Relaxed structures: PbCd4SeTe4

In PbCd4SeTe4, every Cd atom was replaced by Mg, Mn, Zn or Hg. Each began in the structure of PbCd4SeTe4, and the atoms and the lattice relaxed within its symmetry.

PbCd4SeTe4 (R3m), unstable to distortion according to a learned potential, relaxed in LDA (CP2K):
{"group": "R3m", "cell": {"a": 4.501, "c": 58.3}, "sites": [["Cd", "3a", 0, 0, 0.0052], ["Cd", "3a", 0, 0, 0.1912], ["Cd", "3a", 0, 0, 0.403], ["Cd", "3a", 0, 0, 0.8012], ["Pb", "3a", 0, 0, 0.5973], ["Se", "3a", 0, 0, 0.146], ["Te", "3a", 0, 0, 0.3548], ["Te", "3a", 0, 0, 0.5417], ["Te", "3a", 0, 0, 0.7527], ["Te", "3a", 0, 0, 0.9569]]}

PbMg4SeTe4 (R3m), unstable to distortion according to a learned potential, relaxed in LDA (CP2K):
{"group": "R3m", "cell": {"a": 4.468, "c": 57.924}, "sites": [["Mg", "3a", 0, 0, 0.0054], ["Mg", "3a", 0, 0, 0.1906], ["Mg", "3a", 0, 0, 0.4035], ["Mg", "3a", 0, 0, 0.8016], ["Pb", "3a", 0, 0, 0.5969], ["Se", "3a", 0, 0, 0.1459], ["Te", "3a", 0, 0, 0.355], ["Te", "3a", 0, 0, 0.5412], ["Te", "3a", 0, 0, 0.7531], ["Te", "3a", 0, 0, 0.9569]]}

PbMn4SeTe4 (R3m), spin-polarized, unstable to distortion according to a learned potential, relaxed in LDA (CP2K):
{"group": "R3m", "cell": {"a": 4.307, "c": 56.848}, "sites": [["Mn", "3a", 0, 0, 0.1985], ["Mn", "3a", 0, 0, 0.5967], ["Mn", "3a", 0, 0, 0.8112], ["Mn", "3a", 0, 0, 0.9937], ["Pb", "3a", 0, 0, 0.4031], ["Se", "3a", 0, 0, 0.855], ["Te", "3a", 0, 0, 0.0403], ["Te", "3a", 0, 0, 0.2464], ["Te", "3a", 0, 0, 0.4611], ["Te", "3a", 0, 0, 0.644]]}

PbZn4SeTe4 (R3m), unstable to distortion according to a learned potential, relaxed in LDA (CP2K):
{"group": "R3m", "cell": {"a": 4.216, "c": 55.989}, "sites": [["Pb", "3a", 0, 0, 0.4029], ["Se", "3a", 0, 0, 0.8555], ["Te", "3a", 0, 0, 0.0391], ["Te", "3a", 0, 0, 0.2474], ["Te", "3a", 0, 0, 0.4621], ["Te", "3a", 0, 0, 0.6433], ["Zn", "3a", 0, 0, 0.2], ["Zn", "3a", 0, 0, 0.5962], ["Zn", "3a", 0, 0, 0.8116], ["Zn", "3a", 0, 0, 0.9919]]}

PbHg4SeTe4 (R3m), unstable to distortion according to a learned potential, relaxed in LDA (CP2K):
{"group": "R3m", "cell": {"a": 4.518, "c": 58.558}, "sites": [["Hg", "3a", 0, 0, 0.1988], ["Hg", "3a", 0, 0, 0.5972], ["Hg", "3a", 0, 0, 0.8085], ["Hg", "3a", 0, 0, 0.9947], ["Pb", "3a", 0, 0, 0.4025], ["Se", "3a", 0, 0, 0.8539], ["Te", "3a", 0, 0, 0.0433], ["Te", "3a", 0, 0, 0.2475], ["Te", "3a", 0, 0, 0.4582], ["Te", "3a", 0, 0, 0.6454]]}

PbZn4SeTe4 (R3m), held on the lattice of PbCd4SeTe4, relaxed in PBEsol (VASP):
{"group": "R3m", "cell": {"a": 4.546, "c": 58.716}, "sites": [["Pb", "3a", 0, 0, 0.5999], ["Se", "3a", 0, 0, 0.1439], ["Te", "3a", 0, 0, 0.3565], ["Te", "3a", 0, 0, 0.5359], ["Te", "3a", 0, 0, 0.7517], ["Te", "3a", 0, 0, 0.9614], ["Zn", "3a", 0, 0, 0.0093], ["Zn", "3a", 0, 0, 0.1878], ["Zn", "3a", 0, 0, 0.4042], ["Zn", "3a", 0, 0, 0.7993]]}

PbZn4SeTe4 (R3m), held on the lattice of PbCd4SeTe4, relaxed in LDA (CP2K):
{"group": "R3m", "cell": {"a": 4.503, "c": 58.262}, "sites": [["Pb", "3a", 0, 0, 0.6003], ["Se", "3a", 0, 0, 0.1438], ["Te", "3a", 0, 0, 0.3566], ["Te", "3a", 0, 0, 0.5357], ["Te", "3a", 0, 0, 0.7517], ["Te", "3a", 0, 0, 0.9615], ["Zn", "3a", 0, 0, 0.0094], ["Zn", "3a", 0, 0, 0.1875], ["Zn", "3a", 0, 0, 0.4042], ["Zn", "3a", 0, 0, 0.7993]]}
